Relaxed structures: Lu2O3

In Lu2O3, a fraction x of the Lu atoms was replaced by La. Every composition used one cell of 10 atoms with 4 of these sites, and the atoms and the lattice relaxed.

Lu2O3 (P-3m1), relaxed in HSE06:
{"group": "P-3m1", "cell": {"a": 3.576, "c": 5.778}, "sites": [["Lu", "2d", "1/3", "2/3", 0.25], ["O", "1a", 0, 0, 0], ["O", "2d", "1/3", "2/3", 0.6461]]}

Lu2O3 (P-3m1), relaxed in r2SCAN+D4:
{"group": "P-3m1", "cell": {"a": 3.56, "c": 5.737}, "sites": [["Lu", "2d", "1/3", "2/3", 0.2492], ["O", "1a", 0, 0, 0], ["O", "2d", "1/3", "2/3", 0.6462]]}

LaLu3O6 (Cm), relaxed in HSE06:
{"group": "Cm", "cell": {"a": 13.305, "b": 3.504, "c": 6.651, "beta": 116.44}, "sites": [["La", "2a", 0.1119, 0, 0.466], ["Lu", "2a", 0.1079, 0.5, 0.9466], ["Lu", "2a", 0.3678, 0, 0.0044], ["Lu", "2a", 0.3701, 0.5, 0.5307], ["O", "2a", 0.0079, 0.5, 0.5728], ["O", "2a", 0.1716, 0.5, 0.3103], ["O", "2a", 0.1893, 0, 0.8798], ["O", "2a", 0.3124, 0, 0.6442], ["O", "2a", 0.3739, 0.5, 0.2034], ["O", "2a", 0.4871, 0.5, 0.9419]]}

LaLu3O6 (Cm), relaxed in PBEsol:
{"group": "Cm", "cell": {"a": 13.186, "b": 3.491, "c": 6.593, "beta": 116.8}, "sites": [["La", "2a", 0.1103, 0, 0.4621], ["Lu", "2a", 0.1091, 0.5, 0.947], ["Lu", "2a", 0.3682, 0, 0.0055], ["Lu", "2a", 0.3694, 0.5, 0.5309], ["O", "2a", 0.0068, 0.5, 0.5702], ["O", "2a", 0.1741, 0.5, 0.3122], ["O", "2a", 0.1887, 0, 0.8777], ["O", "2a", 0.3129, 0, 0.6454], ["O", "2a", 0.3718, 0.5, 0.2018], ["O", "2a", 0.4887, 0.5, 0.9472]]}

LaLu3O6 (Cm), relaxed in r2SCAN:
{"group": "Cm", "cell": {"a": 13.285, "b": 3.498, "c": 6.637, "beta": 116.6}, "sites": [["La", "2a", 0.1107, 0, 0.4623], ["Lu", "2a", 0.1082, 0.5, 0.9466], ["Lu", "2a", 0.3675, 0, 0.0045], ["Lu", "2a", 0.3696, 0.5, 0.5302], ["O", "2a", 0.0067, 0.5, 0.5721], ["O", "2a", 0.1742, 0.5, 0.3105], ["O", "2a", 0.1891, 0, 0.8795], ["O", "2a", 0.3129, 0, 0.6453], ["O", "2a", 0.373, 0.5, 0.2026], ["O", "2a", 0.4883, 0.5, 0.9463]]}

LaLu3O6 (Cm), relaxed in r2SCAN+D4:
{"group": "Cm", "cell": {"a": 13.248, "b": 3.493, "c": 6.622, "beta": 116.71}, "sites": [["La", "2a", 0.1104, 0, 0.4617], ["Lu", "2a", 0.1088, 0.5, 0.947], ["Lu", "2a", 0.3678, 0, 0.0048], ["Lu", "2a", 0.3696, 0.5, 0.5302], ["O", "2a", 0.0064, 0.5, 0.5715], ["O", "2a", 0.1743, 0.5, 0.3109], ["O", "2a", 0.189, 0, 0.8788], ["O", "2a", 0.3129, 0, 0.6456], ["O", "2a", 0.3721, 0.5, 0.2019], ["O", "2a", 0.4887, 0.5, 0.9476]]}

LaLuO3 (C2/m), unstable to distortion according to a learned potential, relaxed in HSE06:
{"group": "C2/m", "cell": {"a": 13.431, "b": 3.821, "c": 6.438, "beta": 117.0}, "sites": [["La", "4i", 0.1171, 0, 0.7958], ["Lu", "4i", 0.1351, 0.5, 0.3079], ["O", "2a", 0, 0, 0], ["O", "2d", 0, 0.5, 0.5], ["O", "4i", 0.1761, 0, 0.4885], ["O", "4i", 0.1799, 0.5, 0.0325]]}

LaLuO3 (C2/m), unstable to distortion according to a learned potential, relaxed in PBEsol:
{"group": "C2/m", "cell": {"a": 13.298, "b": 3.799, "c": 6.416, "beta": 117.41}, "sites": [["La", "4i", 0.1162, 0, 0.7937], ["Lu", "4i", 0.1348, 0.5, 0.3063], ["O", "2a", 0, 0, 0], ["O", "2d", 0, 0.5, 0.5], ["O", "4i", 0.1758, 0, 0.4876], ["O", "4i", 0.1799, 0.5, 0.0325]]}

LaLuO3 (C2/m), unstable to distortion according to a learned potential, relaxed in r2SCAN+D4:
{"group": "C2/m", "cell": {"a": 13.375, "b": 3.815, "c": 6.441, "beta": 117.27}, "sites": [["La", "4i", 0.1162, 0, 0.7943], ["Lu", "4i", 0.1351, 0.5, 0.3072], ["O", "2a", 0, 0, 0], ["O", "2d", 0, 0.5, 0.5], ["O", "4i", 0.1758, 0, 0.4865], ["O", "4i", 0.1798, 0.5, 0.0338]]}

La3LuO6 (Cm), relaxed in HSE06:
{"group": "Cm", "cell": {"a": 13.649, "b": 3.904, "c": 6.564, "beta": 117.24}, "sites": [["La", "2a", 0.123, 0, 0.7987], ["La", "2a", 0.3794, 0, 0.7122], ["La", "2a", 0.3835, 0.5, 0.208], ["Lu", "2a", 0.1378, 0.5, 0.3173], ["O", "2a", 0.0059, 0.5, 0.4855], ["O", "2a", 0.1691, 0.5, 0.0226], ["O", "2a", 0.1737, 0, 0.49], ["O", "2a", 0.3164, 0, 0.9846], ["O", "2a", 0.3203, 0.5, 0.4907], ["O", "2a", 0.491, 0.5, 0.9904]]}

La3LuO6 (Cm), relaxed in PBEsol:
{"group": "Cm", "cell": {"a": 13.521, "b": 3.869, "c": 6.572, "beta": 118.18}, "sites": [["La", "2a", 0.1216, 0, 0.7929], ["La", "2a", 0.3811, 0, 0.7167], ["La", "2a", 0.3839, 0.5, 0.2105], ["Lu", "2a", 0.1367, 0.5, 0.3132], ["O", "2a", 0.0059, 0.5, 0.4849], ["O", "2a", 0.168, 0.5, 0.0209], ["O", "2a", 0.1735, 0, 0.4894], ["O", "2a", 0.3161, 0, 0.9833], ["O", "2a", 0.3211, 0.5, 0.4916], ["O", "2a", 0.4921, 0.5, 0.9967]]}

La3LuO6 (Cm), relaxed in r2SCAN+D4:
{"group": "Cm", "cell": {"a": 13.605, "b": 3.896, "c": 6.591, "beta": 117.89}, "sites": [["La", "2a", 0.1219, 0, 0.7946], ["La", "2a", 0.3807, 0, 0.7155], ["La", "2a", 0.3841, 0.5, 0.2101], ["Lu", "2a", 0.1371, 0.5, 0.3146], ["O", "2a", 0.0063, 0.5, 0.4845], ["O", "2a", 0.1676, 0.5, 0.0217], ["O", "2a", 0.1732, 0, 0.4879], ["O", "2a", 0.3161, 0, 0.9835], ["O", "2a", 0.3208, 0.5, 0.4916], ["O", "2a", 0.4922, 0.5, 0.9959]]}

La2O3 (P-3m1), relaxed in r2SCAN+D4:
{"group": "P-3m1", "cell": {"a": 3.929, "c": 6.097}, "sites": [["La", "2d", "1/3", "2/3", 0.2457], ["O", "1a", 0, 0, 0], ["O", "2d", "1/3", "2/3", 0.6465]]}
